Computed properties of TiW4Si3C8 (P3m1)

This crystal was built from HfW4Si3C8 (P3m1; itself made from SiC by substitution) by replacing Hf by Ti.

How was it computed?
We optimised the atoms and lattice with plane-wave r2SCAN in VASP, keeping the symmetry. We then ran the hybrid HSE06 (VASP) on the result. For comparison we relaxed it with PBEsol (VASP).

Computing times, on virtual CPUs of a shared Intel Xeon server
Method | k-points | One run
r2SCAN (VASP) | 11×11×2 | not given
r2SCAN (GPAW) | 11×11×2 | 4.1 min on 8 CPUs
PBEsol (VASP) | 11×11×2 | not given
MS-B86bl (VASP) | 11×11×2 | not given
SCAN (VASP) | 11×11×2 | not given
HSE06 (VASP) | 10×10×2 | not given
PBEsol+DMFT (w2dynamics) | 12×12×2 | not given
One run is the wall time to compute the 16-atom cell from scratch, at fixed geometry with those k-points, plus any analysis of its bands, orbitals and charges, which differs between methods. HSE06 (VASP) takes its exact exchange from every second k-point along each axis. DMFT's k-points and times are for primitive cells, which can have fewer atoms, and one run covers its bands and all the iterations of its loop.

The formation energy's elemental references include diamond-cubic C. HSE06 tends to make a metal's bands too wide and its moments too large, so a GGA is often nearer to measurement. The density of states is a broadened average over interpolated bands, and can be 20% or more from the value at the Fermi level itself.

Where are the atoms?
The crystal is trigonal (P3m1). Its primitive cell in fractional coordinates:
a, b, c = 3.141, 3.141, 22.421 Å; α, β, γ = 90°, 90°, 120°
C 0 0 0.3825
C 0.6667 0.3333 0.1346
C 0.3333 0.6667 0.2459
C 0.3333 0.6667 0.0054
C 0 0 0.8755
C 0.6667 0.3333 0.6318
C 0.3333 0.6667 0.7431
C 0.3333 0.6667 0.4944
Si 0 0 0.4703
Si 0.6667 0.3333 0.2216
Si 0.6667 0.3333 0.7178
Ti 0 0 0.9686
W 0.3333 0.6667 0.3409
W 0.3333 0.6667 0.0927
W 0.3333 0.6667 0.8379
W 0.3333 0.6667 0.5891

What does the calculation predict?
Method | Formation energy (eV/atom) | Volume per atom (Å³) | Density of states within 0.4 eV of E_F (states/eV per atom)
r2SCAN | 0.214 | 11.97 | 0.41
HSE06 | n/a | n/a | 0.31
PBEsol | 0.293 | 11.83 | 0.45

It has no band gap in r2SCAN, and the states at the Fermi level are mainly W d. It has none in HSE06 either. Dynamical mean-field theory (PBEsol+DMFT in w2dynamics; U = 3.7 eV and J = 0.57 eV on Ti d) describes the paramagnet at 600 K. Such results depend on U and J. The paramagnet is a Fermi liquid. It has a mass enhancement of 1.0 and no large unscreened d moment.

What is known of its stability?
At 0 K, the machine-learned potential PET-MAD-S 1.6 finds no imaginary vibration in a supercell of 64 atoms. In r2SCAN it is unstable against its elements.